Relaxed structures: ScBi

A uniaxial stress strained ScBi along [111]. Positive strain is tensile. The atoms and the rest of the lattice relaxed, so that the only stress is the imposed one.

ScBi (Fm-3m), -0.5% uniaxial strain along [111], relaxed in PBEsol (VASP):
{"group": "R-3m", "cell": {"a": 4.208, "c": 10.238}, "sites": [["Bi", "3a", 0, 0, 0], ["Sc", "3b", 0, 0, 0.5]]}

ScBi (Fm-3m), +0.5% uniaxial strain along [111], relaxed in PBEsol (VASP):
{"group": "R-3m", "cell": {"a": 4.194, "c": 10.341}, "sites": [["Bi", "3a", 0, 0, 0], ["Sc", "3b", 0, 0, 0.5]]}

ScBi (Fm-3m), +1% uniaxial strain along [111], relaxed in PBEsol (VASP):
{"group": "R-3m", "cell": {"a": 4.186, "c": 10.392}, "sites": [["Bi", "3a", 0, 0, 0], ["Sc", "3b", 0, 0, 0.5]]}

ScBi (Fm-3m), +1% uniaxial strain along [111], other dimensions held, relaxed in PBEsol (VASP):
{"group": "R-3m", "cell": {"a": 4.201, "c": 10.392}, "sites": [["Bi", "3a", 0, 0, 0], ["Sc", "3b", 0, 0, 0.5]]}
